Relaxed structures: GaAl2P2As

One point defect at a time was put into GaAl2P2As: As-on-Ga antisite; Ga-on-As antisite; Cu interstitial. The perfect cell has 24 atoms. Its lattice was held, and the atoms relaxed.

A neutral As-on-Ga antisite in GaAl2P2As (P3m1), 24-atom cell, relaxed in PBEsol (VASP):
{"group": "P3m1", "cell": {"a": 7.826, "c": 9.579}, "sites": [["Al", "1b", "1/3", "2/3", 0.66], ["Al", "1c", "2/3", "1/3", 0.3288], ["Al", "3d", 0.1674, 0.3349, 0.3351], ["Al", "3d", 0.3355, 0.1678, 0.6556], ["As", "1a", 0, 0, 0.0055], ["As", "1b", "1/3", "2/3", 0.9154], ["As", "3d", 0.3498, 0.1749, 0.912], ["Ga", "3d", 0.005, 0.5025, 0.0108], ["P", "1a", 0, 0, 0.265], ["P", "1c", "2/3", "1/3", 0.5745], ["P", "3d", 0.0011, 0.5005, 0.2546], ["P", "3d", 0.1671, 0.3343, 0.5821]]}

A neutral Ga-on-As antisite in GaAl2P2As (P3m1), 24-atom cell, relaxed in PBEsol (VASP):
{"group": "P3m1", "cell": {"a": 7.826, "c": 9.579}, "sites": [["Al", "1a", 0, 0, 0.648], ["Al", "1b", "1/3", "2/3", 0.3384], ["Al", "3d", 0.3368, 0.1684, 0.3316], ["Al", "3d", 0.5002, 0.0005, 0.6598], ["As", "3d", 0.0019, 0.501, 0.9168], ["Ga", "1a", 0, 0, 0.9019], ["Ga", "1c", "2/3", "1/3", 0.0041], ["Ga", "3d", 0.1647, 0.3293, 0.0144], ["P", "1b", "1/3", "2/3", 0.5845], ["P", "1c", "2/3", "1/3", 0.2478], ["P", "3d", 0.1675, 0.335, 0.2584], ["P", "3d", 0.3372, 0.1686, 0.5775]]}

A neutral Cu interstitial in GaAl2P2As (P3m1), 24-atom cell, spin-polarized, relaxed in PBEsol (VASP):
{"group": "P3m1", "cell": {"a": 7.826, "c": 9.579}, "sites": [["Al", "1a", 0, 0, 0.6712], ["Al", "1b", "1/3", "2/3", 0.3375], ["Al", "3d", 0.0045, 0.5022, 0.6667], ["Al", "3d", 0.3308, 0.1654, 0.3357], ["As", "1a", 0, 0, 0.9255], ["As", "3d", 0.0024, 0.5012, 0.9218], ["Cu", "1c", "2/3", "1/3", 0.5077], ["Ga", "1c", "2/3", "1/3", 0.006], ["Ga", "3d", 0.1667, 0.3334, 0.0136], ["P", "1b", "1/3", "2/3", 0.5838], ["P", "1c", "2/3", "1/3", 0.2559], ["P", "3d", 0.1672, 0.3344, 0.259], ["P", "3d", 0.3314, 0.1657, 0.5861]]}
